Relaxed structures: LiBaF3

In LiBaF3, every Ba atom was replaced by Mg, Ca, Zn or Cd. Each began in the structure of LiBaF3, and the atoms and the lattice relaxed within its symmetry.

LiBaF3 (Pm-3m), relaxed in PBE (our DFT code):
{"group": "Pm-3m", "cell": {"a": 4.036}, "sites": [["Ba", "1a", 0, 0, 0], ["F", "3c", 0, 0.5, 0.5], ["Li", "1b", 0.5, 0.5, 0.5]]}

LiMgF3 (Pm-3m), unstable to distortion according to a learned potential, relaxed in PBE (our DFT code):
{"group": "Pm-3m", "cell": {"a": 3.633}, "sites": [["F", "3c", 0, 0.5, 0.5], ["Li", "1b", 0.5, 0.5, 0.5], ["Mg", "1a", 0, 0, 0]]}

LiMgF3 (Pm-3m), unstable to distortion according to a learned potential, relaxed in LDA (Quantum ESPRESSO):
{"group": "Pm-3m", "cell": {"a": 3.515}, "sites": [["F", "3c", 0, 0.5, 0.5], ["Li", "1b", 0.5, 0.5, 0.5], ["Mg", "1a", 0, 0, 0]]}

LiMgF3 (Pm-3m), unstable to distortion according to a learned potential, relaxed in r2SCAN (our DFT code):
{"group": "Pm-3m", "cell": {"a": 3.573}, "sites": [["F", "3c", 0, 0.5, 0.5], ["Li", "1b", 0.5, 0.5, 0.5], ["Mg", "1a", 0, 0, 0]]}

LiCaF3 (Pm-3m), unstable to distortion according to a learned potential, relaxed in PBE (our DFT code):
{"group": "Pm-3m", "cell": {"a": 3.761}, "sites": [["Ca", "1a", 0, 0, 0], ["F", "3c", 0, 0.5, 0.5], ["Li", "1b", 0.5, 0.5, 0.5]]}

LiCaF3 (Pm-3m), unstable to distortion according to a learned potential, relaxed in LDA (Quantum ESPRESSO):
{"group": "Pm-3m", "cell": {"a": 3.618}, "sites": [["Ca", "1a", 0, 0, 0], ["F", "3c", 0, 0.5, 0.5], ["Li", "1b", 0.5, 0.5, 0.5]]}

LiCaF3 (Pm-3m), unstable to distortion according to a learned potential, relaxed in r2SCAN (our DFT code):
{"group": "Pm-3m", "cell": {"a": 3.695}, "sites": [["Ca", "1a", 0, 0, 0], ["F", "3c", 0, 0.5, 0.5], ["Li", "1b", 0.5, 0.5, 0.5]]}

LiZnF3 (Pm-3m), unstable to distortion according to a learned potential, relaxed in PBE (our DFT code):
{"group": "Pm-3m", "cell": {"a": 3.636}, "sites": [["F", "3c", 0, 0.5, 0.5], ["Li", "1b", 0.5, 0.5, 0.5], ["Zn", "1a", 0, 0, 0]]}

LiZnF3 (Pm-3m), unstable to distortion according to a learned potential, relaxed in LDA (Quantum ESPRESSO):
{"group": "Pm-3m", "cell": {"a": 3.498}, "sites": [["F", "3c", 0, 0.5, 0.5], ["Li", "1b", 0.5, 0.5, 0.5], ["Zn", "1a", 0, 0, 0]]}

LiZnF3 (Pm-3m), unstable to distortion according to a learned potential, relaxed in r2SCAN (our DFT code):
{"group": "Pm-3m", "cell": {"a": 3.558}, "sites": [["F", "3c", 0, 0.5, 0.5], ["Li", "1b", 0.5, 0.5, 0.5], ["Zn", "1a", 0, 0, 0]]}

LiCdF3 (Pm-3m), unstable to distortion according to a learned potential, relaxed in PBE (our DFT code):
{"group": "Pm-3m", "cell": {"a": 3.742}, "sites": [["Cd", "1a", 0, 0, 0], ["F", "3c", 0, 0.5, 0.5], ["Li", "1b", 0.5, 0.5, 0.5]]}

LiCdF3 (Pm-3m), unstable to distortion according to a learned potential, relaxed in LDA (Quantum ESPRESSO):
{"group": "Pm-3m", "cell": {"a": 3.602}, "sites": [["Cd", "1a", 0, 0, 0], ["F", "3c", 0, 0.5, 0.5], ["Li", "1b", 0.5, 0.5, 0.5]]}

LiCdF3 (Pm-3m), unstable to distortion according to a learned potential, relaxed in r2SCAN (our DFT code):
{"group": "Pm-3m", "cell": {"a": 3.665}, "sites": [["Cd", "1a", 0, 0, 0], ["F", "3c", 0, 0.5, 0.5], ["Li", "1b", 0.5, 0.5, 0.5]]}
